Relaxed structures: PbO2

In PbO2, one Pb atom in 8 was replaced by Li or Cr. All runs used one cell of 24 atoms, in which the atoms and the lattice relaxed.

PbO2 (Pnma), relaxed in r2SCAN+SOC (our DFT code):
{"group": "Pnma", "cell": {"a": 8.081, "b": 3.508, "c": 5.629}, "sites": [["O", "4c", 0.1098, 0.75, 0.8951], ["O", "4c", 0.1358, 0.75, 0.3814], ["Pb", "4c", 0.1646, 0.25, 0.1496]]}

PbO2 (Pnma), relaxed in HISS (our DFT code):
{"group": "Pnma", "cell": {"a": 7.932, "b": 3.483, "c": 5.534}, "sites": [["O", "4c", 0.1078, 0.75, 0.8928], ["O", "4c", 0.1432, 0.75, 0.3759], ["Pb", "4c", 0.1639, 0.25, 0.1485]]}

PbO2 (Pnma), relaxed in optB88-vdW (CP2K):
{"group": "Pnma", "cell": {"a": 8.196, "b": 3.614, "c": 5.728}, "sites": [["O", "4c", 0.1138, 0.75, 0.9088], ["O", "4c", 0.131, 0.75, 0.3995], ["Pb", "4c", 0.1585, 0.25, 0.1673]]}

Li substituting for Pb in PbO2 (Pnma), 1 in 8, relaxed in r2SCAN (our DFT code) (doubtful):
24
Lattice="-0.0675 3.5187 5.4451 -0.0675 -3.5187 5.4451 8.1567 0 -0.0942" pbc="T T T"
Pb 5.305 0.88 1.715
O 1.055 -0.933 2.206
O 3.139 0.88 2.153
O 4.985 -0.9 3.176
O 7 0.88 3.188
Pb 2.746 -0.879 3.58
Pb 6.859 -0.897 4.49
Pb 6.859 2.657 4.49
O 3.07 -2.639 4.767
O 0.888 -0.821 4.919
O 2.993 0.88 4.855
O 0.888 2.581 4.919
O 7.097 -2.639 5.857
O 5.085 -0.854 5.902
O 7.145 0.88 5.888
O 5.085 2.614 5.902
Pb 1.219 0.88 6.321
Li 0.883 -2.639 6.612
Pb 5.273 0.88 7.188
O 3.102 0.88 7.54
O 0.987 -0.826 7.651
O 4.918 -0.859 8.621
O 7.004 0.88 8.588
Pb 2.678 -0.88 9.025

Li substituting for Pb in PbO2 (Pnma), 1 in 8, relaxed in PBEsol (our DFT code):
24
Lattice="-0.0565 3.5128 5.5425 -0.0565 -3.5128 5.5425 8.0432 0 -0.0807" pbc="T T T"
Pb 5.255 0.878 1.768
O 1.03 -0.927 2.234
O 3.076 0.878 2.224
O 4.924 -0.897 3.24
O 6.94 0.878 3.26
Pb 2.688 -0.879 3.652
Pb 6.756 -0.898 4.58
Pb 6.756 2.654 4.58
O 2.98 -2.635 4.878
O 0.888 -0.834 5.033
O 2.971 0.878 4.953
O 0.888 2.591 5.033
O 7.024 -2.635 5.957
O 4.997 -0.865 6.025
O 7.048 0.878 5.989
O 4.997 2.622 6.025
Pb 1.232 0.878 6.443
Li 0.974 -2.635 6.653
Pb 5.234 0.878 7.325
O 3.078 0.878 7.702
O 0.973 -0.83 7.776
O 6.955 0.878 8.746
O 4.868 -0.859 8.783
Pb 2.632 -0.878 9.194

Li substituting for Pb in PbO2 (Pnma), 1 in 8, relaxed in r2SCAN+SOC (our DFT code):
24
Lattice="-0.0769 3.5127 5.5198 -0.0769 -3.5127 5.5198 8.0523 0 -0.1108" pbc="T T T"
Pb 5.252 0.878 1.745
O 1.034 -0.934 2.21
O 3.087 0.878 2.187
O 4.91 -0.9 3.225
O 6.912 0.878 3.234
Pb 2.682 -0.877 3.62
Pb 6.741 -0.898 4.55
Pb 6.741 2.654 4.55
O 2.98 -2.635 4.813
O 2.951 0.878 4.897
O 0.863 -0.819 4.989
O 0.863 2.576 4.989
O 7.006 -2.635 5.913
O 7.039 0.878 5.948
O 4.998 -0.862 6.005
O 4.998 2.618 6.005
Pb 1.213 0.878 6.394
Li 0.932 -2.635 6.636
Pb 5.212 0.878 7.284
O 3.059 0.878 7.635
O 0.957 -0.822 7.73
O 4.833 -0.856 8.745
O 6.912 0.878 8.703
Pb 2.605 -0.879 9.14

Li substituting for Pb in PbO2 (Pnma), 1 in 8, relaxed in optB88-vdW (CP2K):
24
Lattice="-0.1709 3.6254 5.6921 -0.1709 -3.6254 5.6921 8.0425 0 -0.2548" pbc="T T T"
Pb 5.122 0.906 1.594
O 2.974 0.906 2.273
O 0.951 -0.97 2.373
O 6.891 0.906 3.058
O 4.866 -0.935 3.19
Pb 2.664 -0.907 3.809
Pb 6.719 -0.93 4.458
Pb 6.719 2.743 4.458
O 2.936 -2.719 5.024
O 2.917 0.906 5.081
O 0.833 -0.848 5.245
O 0.833 2.66 5.245
O 6.856 -2.719 5.832
O 6.878 0.906 5.858
O 4.852 -0.893 6.048
O 4.852 2.706 6.048
Pb 1.054 0.906 6.674
Li 0.784 -2.719 6.924
Pb 5.025 0.906 7.298
O 2.901 0.906 7.91
O 0.78 -0.842 8.065
O 6.811 0.906 8.705
O 4.695 -0.878 8.882
Pb 2.493 -0.906 9.501
